Computed properties of Ba2RuO5 (I4mm)

The starting structure is a calculated one from the Alexandria database (agm003468466).

Method
The geometry is from r2SCAN (VASP, 520 eV cutoff) under symmetry constraints. Single-point runs followed with the hybrid HSE06 (VASP) and PBEsol+SOC (VASP). Values from PBEsol (Quantum ESPRESSO) follow a separate relaxation.

Computing times, on virtual CPUs of a shared Intel Xeon server
Method | k-points | One run
r2SCAN (VASP) | 8×8×8 | not given
r2SCAN (GPAW) | 8×8×8 | 4.3 min on 8 CPUs
PBEsol (Quantum ESPRESSO) | 8×8×8 | not given
PBEsol+SOC (VASP) | 8×8×8 | not given
revTPSS (VASP) | 8×8×8 | not given
LMBJ (VASP) | 8×8×8 | not given
B1WC (VASP) | 5×5×5 | not given
HSE06 (VASP) | 8×8×8 | not given
One run is the wall time to compute the 8-atom cell from scratch, at fixed geometry with those k-points, plus any analysis of its bands, orbitals and charges, which differs between methods. HSE06 (VASP) takes its exact exchange from every second k-point along each axis.

A machine-learned potential finds that this structure, once disturbed, distorts and gains at least 55 meV per atom.

Structure
{"space_group": "I4mm (No. 107)", "abc_angstrom": [6.157, 6.157, 7.348], "angles": [90, 90, 90], "sites": [["O", "2a", 0, 0, 0.0281], ["O", "8c", 0.2933, 0.2933, 0.217], ["Ru", "2a", 0, 0, 0.7967], ["Ba", "4b", 0, 0.5, 0.4966]]}

Ru has 5 O at 1.70 to 1.89 Å.

Properties
Property | Method and value
Band gap (eV) | r2SCAN gives 0.56, HSE06 gives 2.00, PBEsol gives 0.32, PBEsol+SOC gives 0.29
Formation energy (eV/atom) | r2SCAN gives −2.103, PBEsol gives −1.940
Volume per atom (Å³) | r2SCAN gives 17.41, PBEsol gives 17.01
Harmonic-mean hole mass (m_e) | r2SCAN gives 2.85, PBEsol gives 2.64

In r2SCAN the gap is indirect; the valence edge is mainly Ru d and O p; the conduction edge is mainly Ru d and O p. PBEsol+DMFT in the program w2dynamics has no result, as its Monte Carlo chains stayed in different states.

Stability
At 0 K, the machine-learned potential PET-OMat-S finds a vibration that is very soft or unstable.